Relaxed structures: K2TaNbO6

In K2TaNbO6, one Nb atom in 4 was replaced by V or Hf. All runs used one cell of 40 atoms, in which the atoms and the lattice relaxed.

K2TaNbO6 (I4mm), relaxed in r2SCAN (VASP):
{"group": "I4mm", "cell": {"a": 5.639, "c": 8.083}, "sites": [["K", "4b", 0, 0.5, 0.2476], ["Nb", "2a", 0, 0, 0.004], ["O", "2a", 0, 0, 0.2378], ["O", "2a", 0, 0, 0.7378], ["O", "8c", 0.25, 0.25, 0.9891], ["Ta", "2a", 0, 0, 0.5036]]}

V substituting for Nb in K2TaNbO6 (I4mm), 1 in 4, relaxed in r2SCAN (VASP):
40
Lattice="-5.6458 -5.638 -0.0073 -5.6458 5.638 -0.0073 -5.6565 0 -8.009" pbc="T T T"
Nb -11.282 -0.002 -7.978
V -16.733 -0.002 -7.949
O -5.667 -0.002 -6.2
K -11.27 -2.833 -6.064
O -8.508 -2.835 -6.106
K -14.093 -0.002 -6.056
O -11.318 -0.002 -6.106
K -8.443 -0.002 -6.06
K -11.27 2.829 -6.064
O -8.508 2.831 -6.106
O -9.916 -4.234 -4.119
O -12.737 -1.416 -4.09
O -9.91 -1.413 -4.094
O -7.086 -1.408 -4.124
O -12.737 1.411 -4.09
O -9.91 1.409 -4.094
O -7.086 1.404 -4.124
O -9.916 4.23 -4.119
Nb -8.426 -2.817 -4.034
Ta -5.604 -0.002 -3.987
Nb -8.426 2.813 -4.034
Ta -11.25 -0.002 -3.941
O -8.502 -2.806 -2.096
O -11.31 -0.002 -2.07
O -5.666 -0.002 -2.115
O -8.502 2.801 -2.096
K -5.621 -2.844 -2.027
K -8.464 -0.002 -2.032
K -2.784 -0.002 -2.028
K -5.621 2.839 -2.027
O -7.071 -4.236 -0.083
O -7.094 -1.403 -0.1
O -4.268 -1.426 -0.095
O -9.976 -1.326 -0.084
O -9.976 1.322 -0.084
O -7.094 1.399 -0.1
O -4.268 1.421 -0.095
O -7.071 4.231 -0.083
Ta -8.357 -2.91 -0.036
Ta -8.357 2.905 -0.036

V substituting for Nb in K2TaNbO6 (I4mm), 1 in 4, relaxed in PBEsol (VASP):
40
Lattice="-5.6318 -5.6258 -0.0047 -5.6318 5.6258 -0.0047 -5.6388 0 -7.9664" pbc="T T T"
V -16.682 -0.002 -7.909
Nb -11.258 -0.002 -7.941
O -5.647 -0.002 -6.159
O -8.486 -2.832 -6.064
O -11.285 -0.002 -6.059
O -8.486 2.828 -6.064
K -11.243 -2.826 -6.031
K -14.053 -0.002 -6.018
K -8.422 -0.002 -6.03
K -11.243 2.821 -6.031
O -9.882 -4.223 -4.093
O -12.698 -1.412 -4.058
O -9.877 -1.412 -4.067
O -7.062 -1.405 -4.101
O -12.698 1.407 -4.058
O -9.877 1.407 -4.067
O -7.062 1.401 -4.101
O -9.882 4.219 -4.093
Nb -8.419 -2.811 -4.022
Ta -5.602 -0.002 -3.976
Nb -8.419 2.807 -4.022
Ta -11.234 -0.002 -3.919
O -8.482 -2.798 -2.077
O -5.65 -0.002 -2.093
O -8.482 2.794 -2.077
K -5.609 -2.836 -2.018
O -11.276 -0.002 -2.038
K -8.442 -0.002 -2.024
K -2.779 -0.002 -2.019
K -5.609 2.832 -2.018
O -7.047 -4.229 -0.078
O -7.074 -1.396 -0.094
O -4.258 -1.424 -0.091
O -9.943 -1.327 -0.078
O -9.943 1.323 -0.078
O -7.074 1.392 -0.094
O -4.258 1.419 -0.091
O -7.047 4.224 -0.078
Ta -8.342 -2.905 -0.042
Ta -8.342 2.9 -0.042

Hf substituting for Nb in K2TaNbO6 (I4mm), 1 in 4, spin-polarized, relaxed in r2SCAN (VASP):
{"group": "I4mm", "cell": {"a": 8.023, "c": 16.11}, "sites": [["Hf", "2a", 0, 0, 0.0032], ["K", "8c", 0.2498, 0.2498, 0.8777], ["K", "8c", 0.2498, 0.2498, 0.627], ["Nb", "2a", 0, 0, 0.5027], ["Nb", "4b", 0, 0.5, 0.2491], ["O", "2a", 0, 0, 0.1337], ["O", "2a", 0, 0, 0.3805], ["O", "2a", 0, 0, 0.6281], ["O", "2a", 0, 0, 0.8743], ["O", "4b", 0, 0.5, 0.1305], ["O", "4b", 0, 0.5, 0.3788], ["O", "8d", 0, 0.2494, 0.5041], ["O", "8d", 0, 0.2504, 0.2557], ["O", "8d", 0, 0.2505, 0.7524], ["O", "8d", 0, 0.2565, 0.005], ["Ta", "2a", 0, 0, 0.2527], ["Ta", "2a", 0, 0, 0.7534], ["Ta", "4b", 0, 0.5, 0.4989]]}

Hf substituting for Nb in K2TaNbO6 (I4mm), 1 in 4, spin-polarized, relaxed in PBEsol (VASP):
{"group": "I4mm", "cell": {"a": 8.009, "c": 16.057}, "sites": [["Hf", "2a", 0, 0, 0.0034], ["K", "8c", 0.2498, 0.2498, 0.8778], ["K", "8c", 0.2499, 0.2499, 0.6273], ["Nb", "2a", 0, 0, 0.5031], ["Nb", "4b", 0, 0.5, 0.2499], ["O", "2a", 0, 0, 0.1335], ["O", "2a", 0, 0, 0.3803], ["O", "2a", 0, 0, 0.6277], ["O", "2a", 0, 0, 0.8743], ["O", "4b", 0, 0.5, 0.13], ["O", "4b", 0, 0.5, 0.3782], ["O", "8d", 0, 0.2492, 0.5039], ["O", "8d", 0, 0.2506, 0.752], ["O", "8d", 0, 0.2506, 0.2557], ["O", "8d", 0, 0.2564, 0.0048], ["Ta", "2a", 0, 0, 0.2532], ["Ta", "2a", 0, 0, 0.7534], ["Ta", "4b", 0, 0.5, 0.4997]]}
